Relaxed structures: TaTi2S2Se4

Biaxial strain was applied to TaTi2S2Se4 in the (001) plane. Positive strain is tensile. Indices refer to the conventional cell of the ordered crystal (Cm). On the hexagonal axes of the simpler crystal in which S and Se aren't told apart, (001) is of the type {0001}. The atoms and the rest of the lattice relaxed, so that the only stress is the imposed one.

TaTi2S2Se4 (Cm), -0.5% biaxial strain in the (001) plane, relaxed in r2SCAN+D3(BJ):
{"group": "Cm", "cell": {"a": 5.994, "b": 10.377, "c": 6.057, "beta": 90.18}, "sites": [["S", "4b", 0.3316, 0.3324, 0.7611], ["Se", "2a", 0.1634, 0.5, 0.2561], ["Se", "2a", 0.3351, 0, 0.7337], ["Se", "4b", 0.1693, 0.1672, 0.2562], ["Ta", "2a", 0.496, 0.5, 0.9891], ["Ti", "4b", 0.002, 0.3314, 0.9932]]}

TaTi2S2Se4 (Cm), -0.5% biaxial strain in the (001) plane, relaxed in rVV10:
{"group": "Cm", "cell": {"a": 6.067, "b": 10.505, "c": 6.106, "beta": 90.2}, "sites": [["S", "4b", 0.1687, 0.1678, 0.2405], ["Se", "2a", 0.1647, 0.5, 0.2694], ["Se", "2a", 0.3369, 0, 0.7409], ["Se", "4b", 0.3305, 0.3326, 0.7408], ["Ta", "2a", 0.0044, 0, 0.0119], ["Ti", "4b", 0.4979, 0.1688, 0.0077]]}

TaTi2S2Se4 (Cm), -1% biaxial strain in the (001) plane, relaxed in r2SCAN+D3(BJ):
{"group": "Cm", "cell": {"a": 5.963, "b": 10.325, "c": 6.072, "beta": 90.18}, "sites": [["S", "4b", 0.1686, 0.1677, 0.2394], ["Se", "2a", 0.1647, 0.5, 0.2668], ["Se", "2a", 0.3367, 0, 0.7434], ["Se", "4b", 0.3307, 0.3327, 0.7433], ["Ta", "2a", 0.0039, 0, 0.0107], ["Ti", "4b", 0.4981, 0.1685, 0.0068]]}

TaTi2S2Se4 (Cm), -1% biaxial strain in the (001) plane, relaxed in rVV10:
{"group": "Cm", "cell": {"a": 6.037, "b": 10.452, "c": 6.127, "beta": 90.21}, "sites": [["S", "4b", 0.1689, 0.1679, 0.2408], ["Se", "2a", 0.1645, 0.5, 0.2698], ["Se", "2a", 0.3369, 0, 0.7405], ["Se", "4b", 0.3304, 0.3325, 0.7404], ["Ta", "2a", 0.0042, 0, 0.0117], ["Ti", "4b", 0.498, 0.1687, 0.0078]]}

TaTi2S2Se4 (Cm), -1.5% biaxial strain in the (001) plane, relaxed in r2SCAN+D3(BJ):
{"group": "Cm", "cell": {"a": 5.933, "b": 10.273, "c": 6.089, "beta": 90.18}, "sites": [["S", "4b", 0.3313, 0.3322, 0.7601], ["Se", "2a", 0.1632, 0.5, 0.2571], ["Se", "2a", 0.3355, 0, 0.7327], ["Se", "4b", 0.1694, 0.1675, 0.2571], ["Ta", "2a", 0.4963, 0.5, 0.9895], ["Ti", "4b", 0.0018, 0.3315, 0.9931]]}

TaTi2S2Se4 (Cm), -1.5% biaxial strain in the (001) plane, relaxed in rVV10:
{"group": "Cm", "cell": {"a": 6.006, "b": 10.399, "c": 6.148, "beta": 90.21}, "sites": [["S", "4b", 0.331, 0.332, 0.7589], ["Se", "2a", 0.163, 0.5, 0.2597], ["Se", "2a", 0.3357, 0, 0.7298], ["Se", "4b", 0.1697, 0.1677, 0.2599], ["Ta", "2a", 0.496, 0.5, 0.9885], ["Ti", "4b", 0.0019, 0.3314, 0.9922]]}

TaTi2S2Se4 (Cm), -1.5% biaxial strain in the (001) plane, other dimensions held, relaxed in r2SCAN+D3(BJ):
{"group": "Cm", "cell": {"a": 5.933, "b": 10.273, "c": 6.043, "beta": 90.17}, "sites": [["S", "4b", 0.1686, 0.1678, 0.2416], ["Se", "2a", 0.1645, 0.5, 0.2688], ["Se", "2a", 0.3369, 0, 0.7413], ["Se", "4b", 0.3307, 0.3325, 0.7412], ["Ta", "2a", 0.0037, 0, 0.0105], ["Ti", "4b", 0.4981, 0.1685, 0.007]]}

TaTi2S2Se4 (Cm), -1.5% biaxial strain in the (001) plane, other dimensions held, relaxed in rVV10:
{"group": "Cm", "cell": {"a": 6.006, "b": 10.399, "c": 6.087, "beta": 90.19}, "sites": [["S", "4b", 0.3311, 0.332, 0.7567], ["Se", "2a", 0.1629, 0.5, 0.2619], ["Se", "2a", 0.3358, 0, 0.7279], ["Se", "4b", 0.1695, 0.1677, 0.2621], ["Ta", "2a", 0.496, 0.5, 0.9885], ["Ti", "4b", 0.002, 0.3313, 0.9921]]}
